Relaxed structures: CuGaI4

Hydrostatic pressure was applied to CuGaI4. The atoms and the lattice relaxed at each pressure.

CuGaI4 (I-4), relaxed in HSE06 (our DFT code):
{"group": "I-4", "cell": {"a": 6.539, "c": 11.327}, "sites": [["Cu", "2a", 0, 0, 0], ["Ga", "2d", 0, 0.5, 0.75], ["I", "8g", 0.2227, 0.7387, 0.8772]]}

CuGaI4 (I-4), relaxed in r2SCAN (our DFT code):
{"group": "I-4", "cell": {"a": 6.304, "c": 11.428}, "sites": [["Cu", "2a", 0, 0, 0], ["Ga", "2d", 0, 0.5, 0.75], ["I", "8g", 0.2357, 0.7428, 0.8774]]}

CuGaI4 (I-4), relaxed in PBEsol+D3(BJ) (GPAW) (doubtful: it relaxed to a cell whose proportions differ from the given one's by over 8%):
{"group": "I-4", "cell": {"a": 5.829, "c": 11.359}, "sites": [["Cu", "2a", 0, 0, 0], ["Ga", "2d", 0, 0.5, 0.75], ["I", "8g", 0.2312, 0.7539, 0.3783]]}

CuGaI4 (I-4), relaxed in r2SCAN-L (VASP):
{"group": "I-4", "cell": {"a": 6.245, "c": 11.441}, "sites": [["Cu", "2a", 0, 0, 0], ["Ga", "2d", 0, 0.5, 0.75], ["I", "8g", 0.2413, 0.7423, 0.8773]]}

CuGaI4 (I-4), relaxed in r2SCAN+SOC (our DFT code):
{"group": "I-4", "cell": {"a": 6.304, "c": 11.445}, "sites": [["Cu", "2a", 0, 0, 0], ["Ga", "2d", 0, 0.5, 0.75], ["I", "8g", 0.2361, 0.7433, 0.8775]]}

CuGaI4 (I-4), at 0.5 GPa, relaxed in HSE06 (our DFT code):
{"group": "I-4", "cell": {"a": 6.285, "c": 11.41}, "sites": [["Cu", "2a", 0, 0, 0], ["Ga", "2d", 0, 0.5, 0.75], ["I", "8g", 0.2384, 0.7394, 0.8768]]}

CuGaI4 (I-4), at 0.5 GPa, relaxed in PBEsol (our DFT code):
{"group": "I-4", "cell": {"a": 5.977, "c": 11.359}, "sites": [["Cu", "2a", 0, 0, 0], ["Ga", "2d", 0, 0.5, 0.75], ["I", "8g", 0.2442, 0.7549, 0.3787]]}

CuGaI4 (I-4), at 0.5 GPa, relaxed in r2SCAN (our DFT code):
{"group": "I-4", "cell": {"a": 6.143, "c": 11.466}, "sites": [["Cu", "2a", 0, 0, 0], ["Ga", "2d", 0, 0.5, 0.75], ["I", "8g", 0.2434, 0.2542, 0.6228]]}

CuGaI4 (I-4), at 0.5 GPa, relaxed in PBEsol+D3(BJ) (GPAW):
{"group": "I-4", "cell": {"a": 5.773, "c": 11.306}, "sites": [["Cu", "2a", 0, 0, 0], ["Ga", "2d", 0, 0.5, 0.75], ["I", "8g", 0.2271, 0.7533, 0.3782]]}

CuGaI4 (I-4), at 0.5 GPa, relaxed in r2SCAN-L (VASP):
{"group": "I-4", "cell": {"a": 6.097, "c": 11.471}, "sites": [["Cu", "2a", 0, 0, 0], ["Ga", "2d", 0, 0.5, 0.75], ["I", "8g", 0.243, 0.2494, 0.6229]]}

CuGaI4 (I-4), at 0.5 GPa, relaxed in r2SCAN+SOC (our DFT code):
{"group": "I-4", "cell": {"a": 6.142, "c": 11.484}, "sites": [["Cu", "2a", 0, 0, 0], ["Ga", "2d", 0, 0.5, 0.75], ["I", "8g", 0.2438, 0.2538, 0.6227]]}

CuGaI4 (I-4), at 1 GPa, relaxed in HSE06 (our DFT code):
{"group": "I-4", "cell": {"a": 6.134, "c": 11.436}, "sites": [["Cu", "2a", 0, 0, 0], ["Ga", "2d", 0, 0.5, 0.75], ["I", "8g", 0.2401, 0.2521, 0.6233]]}

CuGaI4 (I-4), at 1 GPa, relaxed in PBEsol (our DFT code):
{"group": "I-4", "cell": {"a": 5.884, "c": 11.344}, "sites": [["Cu", "2a", 0, 0, 0], ["Ga", "2d", 0, 0.5, 0.75], ["I", "8g", 0.2378, 0.7542, 0.3785]]}

CuGaI4 (I-4), at 1 GPa, relaxed in r2SCAN (our DFT code):
{"group": "I-4", "cell": {"a": 6.038, "c": 11.464}, "sites": [["Cu", "2a", 0, 0, 0], ["Ga", "2d", 0, 0.5, 0.75], ["I", "8g", 0.244, 0.2476, 0.6229]]}

CuGaI4 (I-4), at 1 GPa, relaxed in PBEsol+D3(BJ) (GPAW):
{"group": "I-4", "cell": {"a": 5.728, "c": 11.25}, "sites": [["Cu", "2a", 0, 0, 0], ["Ga", "2d", 0, 0.5, 0.75], ["I", "8g", 0.2237, 0.7527, 0.3782]]}

CuGaI4 (I-4), at 1 GPa, relaxed in r2SCAN-L (VASP):
{"group": "I-4", "cell": {"a": 6.012, "c": 11.449}, "sites": [["Cu", "2a", 0, 0, 0], ["Ga", "2d", 0, 0.5, 0.75], ["I", "8g", 0.2435, 0.2438, 0.623]]}

CuGaI4 (I-4), at 1 GPa, relaxed in r2SCAN+SOC (our DFT code):
{"group": "I-4", "cell": {"a": 6.038, "c": 11.481}, "sites": [["Cu", "2a", 0, 0, 0], ["Ga", "2d", 0, 0.5, 0.75], ["I", "8g", 0.2444, 0.2471, 0.6228]]}

CuGaI4 (I-4), at 1.5 GPa, relaxed in HSE06 (our DFT code):
{"group": "I-4", "cell": {"a": 6.032, "c": 11.428}, "sites": [["Cu", "2a", 0, 0, 0], ["Ga", "2d", 0, 0.5, 0.75], ["I", "8g", 0.2409, 0.2456, 0.6234]]}

CuGaI4 (I-4), at 1.5 GPa, relaxed in PBEsol (our DFT code):
{"group": "I-4", "cell": {"a": 5.819, "c": 11.309}, "sites": [["Cu", "2a", 0, 0, 0], ["Ga", "2d", 0, 0.5, 0.75], ["I", "8g", 0.2331, 0.7536, 0.3784]]}

CuGaI4 (I-4), at 1.5 GPa, relaxed in r2SCAN (our DFT code):
{"group": "I-4", "cell": {"a": 5.962, "c": 11.444}, "sites": [["Cu", "2a", 0, 0, 0], ["Ga", "2d", 0, 0.5, 0.75], ["I", "8g", 0.2427, 0.7554, 0.3771]]}

CuGaI4 (I-4), at 1.5 GPa, relaxed in PBEsol+D3(BJ) (GPAW):
{"group": "I-4", "cell": {"a": 5.691, "c": 11.192}, "sites": [["Cu", "2a", 0, 0, 0], ["Ga", "2d", 0, 0.5, 0.75], ["I", "8g", 0.2208, 0.7522, 0.3781]]}

CuGaI4 (I-4), at 1.5 GPa, relaxed in r2SCAN-L (VASP):
{"group": "I-4", "cell": {"a": 5.944, "c": 11.42}, "sites": [["Cu", "2a", 0, 0, 0], ["Ga", "2d", 0, 0.5, 0.75], ["I", "8g", 0.2394, 0.7559, 0.3769]]}

CuGaI4 (I-4), at 1.5 GPa, relaxed in r2SCAN+SOC (our DFT code):
{"group": "I-4", "cell": {"a": 5.961, "c": 11.459}, "sites": [["Cu", "2a", 0, 0, 0], ["Ga", "2d", 0, 0.5, 0.75], ["I", "8g", 0.2422, 0.7551, 0.3771]]}

CuGaI4 (I-4), at 2 GPa, relaxed in HSE06 (our DFT code):
{"group": "I-4", "cell": {"a": 5.954, "c": 11.404}, "sites": [["Cu", "2a", 0, 0, 0], ["Ga", "2d", 0, 0.5, 0.75], ["I", "8g", 0.2406, 0.7585, 0.3765]]}

CuGaI4 (I-4), at 2 GPa, relaxed in PBEsol (our DFT code):
{"group": "I-4", "cell": {"a": 5.768, "c": 11.268}, "sites": [["Cu", "2a", 0, 0, 0], ["Ga", "2d", 0, 0.5, 0.75], ["I", "8g", 0.2294, 0.7531, 0.3783]]}

CuGaI4 (I-4), at 2 GPa, relaxed in r2SCAN (our DFT code):
{"group": "I-4", "cell": {"a": 5.902, "c": 11.413}, "sites": [["Cu", "2a", 0, 0, 0], ["Ga", "2d", 0, 0.5, 0.75], ["I", "8g", 0.2387, 0.7549, 0.377]]}

CuGaI4 (I-4), at 2 GPa, relaxed in PBEsol+D3(BJ) (GPAW):
{"group": "I-4", "cell": {"a": 5.659, "c": 11.136}, "sites": [["Cu", "2a", 0, 0, 0], ["Ga", "2d", 0, 0.5, 0.75], ["I", "8g", 0.2184, 0.7518, 0.3781]]}

CuGaI4 (I-4), at 2 GPa, relaxed in r2SCAN-L (VASP):
{"group": "I-4", "cell": {"a": 5.888, "c": 11.39}, "sites": [["Cu", "2a", 0, 0, 0], ["Ga", "2d", 0, 0.5, 0.75], ["I", "8g", 0.2357, 0.7554, 0.3769]]}

CuGaI4 (I-4), at 2 GPa, relaxed in r2SCAN+SOC (our DFT code):
{"group": "I-4", "cell": {"a": 5.902, "c": 11.427}, "sites": [["Cu", "2a", 0, 0, 0], ["Ga", "2d", 0, 0.5, 0.75], ["I", "8g", 0.2383, 0.7546, 0.3771]]}

CuGaI4 (I-4), at 2 GPa, relaxed in ωB97X (VASP):
{"group": "I-4", "cell": {"a": 5.966, "c": 11.546}, "sites": [["Cu", "2a", 0, 0, 0], ["Ga", "2d", 0, 0.5, 0.75], ["I", "8g", 0.2405, 0.2416, 0.6251]]}
